Relaxed structures: ZrTiPd2Cu2Al2

A uniaxial stress strained ZrTiPd2Cu2Al2 along [001]. Positive strain is tensile. The atoms and the rest of the lattice relaxed, so that the only stress is the imposed one.

ZrTiPd2Cu2Al2 (P-4m2), relaxed in r2SCAN-L (VASP):
{"group": "P-4m2", "cell": {"a": 4.377, "c": 6.332}, "sites": [["Al", "1b", 0.5, 0.5, 0], ["Al", "1d", 0, 0, 0.5], ["Cu", "2g", 0, 0.5, 0.7322], ["Pd", "2g", 0, 0.5, 0.2653], ["Ti", "1c", 0.5, 0.5, 0.5], ["Zr", "1a", 0, 0, 0]]}

ZrTiPd2Cu2Al2 (P-4m2), +0.75% uniaxial strain along [001], relaxed in r2SCAN (VASP):
{"group": "P-4m2", "cell": {"a": 4.357, "c": 6.348}, "sites": [["Al", "1b", 0.5, 0.5, 0], ["Al", "1d", 0, 0, 0.5], ["Cu", "2g", 0, 0.5, 0.731], ["Pd", "2g", 0, 0.5, 0.2648], ["Ti", "1c", 0.5, 0.5, 0.5], ["Zr", "1a", 0, 0, 0]]}

ZrTiPd2Cu2Al2 (P-4m2), +0.75% uniaxial strain along [001], relaxed in PBEsol (GPAW):
{"group": "P-4m2", "cell": {"a": 4.337, "c": 6.315}, "sites": [["Al", "1b", 0.5, 0.5, 0], ["Al", "1d", 0, 0, 0.5], ["Cu", "2g", 0, 0.5, 0.7323], ["Pd", "2g", 0, 0.5, 0.2638], ["Ti", "1c", 0.5, 0.5, 0.5], ["Zr", "1a", 0, 0, 0]]}

ZrTiPd2Cu2Al2 (P-4m2), +0.75% uniaxial strain along [001], relaxed in r2SCAN-L (VASP):
{"group": "P-4m2", "cell": {"a": 4.363, "c": 6.38}, "sites": [["Al", "1b", 0.5, 0.5, 0], ["Al", "1d", 0, 0, 0.5], ["Cu", "2g", 0, 0.5, 0.7317], ["Pd", "2g", 0, 0.5, 0.2654], ["Ti", "1c", 0.5, 0.5, 0.5], ["Zr", "1a", 0, 0, 0]]}

ZrTiPd2Cu2Al2 (P-4m2), +1.5% uniaxial strain along [001], relaxed in r2SCAN (VASP):
{"group": "P-4m2", "cell": {"a": 4.343, "c": 6.395}, "sites": [["Al", "1b", 0.5, 0.5, 0], ["Al", "1d", 0, 0, 0.5], ["Cu", "2g", 0, 0.5, 0.7315], ["Pd", "2g", 0, 0.5, 0.2652], ["Ti", "1c", 0.5, 0.5, 0.5], ["Zr", "1a", 0, 0, 0]]}

ZrTiPd2Cu2Al2 (P-4m2), +1.5% uniaxial strain along [001], relaxed in PBEsol (GPAW):
{"group": "P-4m2", "cell": {"a": 4.324, "c": 6.362}, "sites": [["Al", "1b", 0.5, 0.5, 0], ["Al", "1d", 0, 0, 0.5], ["Cu", "2g", 0, 0.5, 0.7322], ["Pd", "2g", 0, 0.5, 0.2639], ["Ti", "1c", 0.5, 0.5, 0.5], ["Zr", "1a", 0, 0, 0]]}

ZrTiPd2Cu2Al2 (P-4m2), +1.5% uniaxial strain along [001], relaxed in r2SCAN-L (VASP):
{"group": "P-4m2", "cell": {"a": 4.349, "c": 6.427}, "sites": [["Al", "1b", 0.5, 0.5, 0], ["Al", "1d", 0, 0, 0.5], ["Cu", "2g", 0, 0.5, 0.7314], ["Pd", "2g", 0, 0.5, 0.2656], ["Ti", "1c", 0.5, 0.5, 0.5], ["Zr", "1a", 0, 0, 0]]}

ZrTiPd2Cu2Al2 (P-4m2), +2.25% uniaxial strain along [001], relaxed in r2SCAN (VASP):
{"group": "P-4m2", "cell": {"a": 4.33, "c": 6.442}, "sites": [["Al", "1b", 0.5, 0.5, 0], ["Al", "1d", 0, 0, 0.5], ["Cu", "2g", 0, 0.5, 0.7315], ["Pd", "2g", 0, 0.5, 0.2653], ["Ti", "1c", 0.5, 0.5, 0.5], ["Zr", "1a", 0, 0, 0]]}

ZrTiPd2Cu2Al2 (P-4m2), +2.25% uniaxial strain along [001], relaxed in PBEsol (GPAW):
{"group": "P-4m2", "cell": {"a": 4.31, "c": 6.409}, "sites": [["Al", "1b", 0.5, 0.5, 0], ["Al", "1d", 0, 0, 0.5], ["Cu", "2g", 0, 0.5, 0.7322], ["Pd", "2g", 0, 0.5, 0.264], ["Ti", "1c", 0.5, 0.5, 0.5], ["Zr", "1a", 0, 0, 0]]}

ZrTiPd2Cu2Al2 (P-4m2), +2.25% uniaxial strain along [001], relaxed in r2SCAN-L (VASP):
{"group": "P-4m2", "cell": {"a": 4.335, "c": 6.475}, "sites": [["Al", "1b", 0.5, 0.5, 0], ["Al", "1d", 0, 0, 0.5], ["Cu", "2g", 0, 0.5, 0.7313], ["Pd", "2g", 0, 0.5, 0.2656], ["Ti", "1c", 0.5, 0.5, 0.5], ["Zr", "1a", 0, 0, 0]]}

ZrTiPd2Cu2Al2 (P-4m2), +2.25% uniaxial strain along [001], other dimensions held, relaxed in r2SCAN (VASP):
{"group": "P-4m2", "cell": {"a": 4.37, "c": 6.442}, "sites": [["Al", "1b", 0.5, 0.5, 0], ["Al", "1d", 0, 0, 0.5], ["Cu", "2g", 0, 0.5, 0.731], ["Pd", "2g", 0, 0.5, 0.2653], ["Ti", "1c", 0.5, 0.5, 0.5], ["Zr", "1a", 0, 0, 0]]}

ZrTiPd2Cu2Al2 (P-4m2), +2.25% uniaxial strain along [001], other dimensions held, relaxed in PBEsol (GPAW):
{"group": "P-4m2", "cell": {"a": 4.351, "c": 6.409}, "sites": [["Al", "1b", 0.5, 0.5, 0], ["Al", "1d", 0, 0, 0.5], ["Cu", "2g", 0, 0.5, 0.7318], ["Pd", "2g", 0, 0.5, 0.2641], ["Ti", "1c", 0.5, 0.5, 0.5], ["Zr", "1a", 0, 0, 0]]}

ZrTiPd2Cu2Al2 (P-4m2), +2.25% uniaxial strain along [001], other dimensions held, relaxed in r2SCAN-L (VASP):
{"group": "P-4m2", "cell": {"a": 4.377, "c": 6.475}, "sites": [["Al", "1b", 0.5, 0.5, 0], ["Al", "1d", 0, 0, 0.5], ["Cu", "2g", 0, 0.5, 0.7311], ["Pd", "2g", 0, 0.5, 0.2658], ["Ti", "1c", 0.5, 0.5, 0.5], ["Zr", "1a", 0, 0, 0]]}
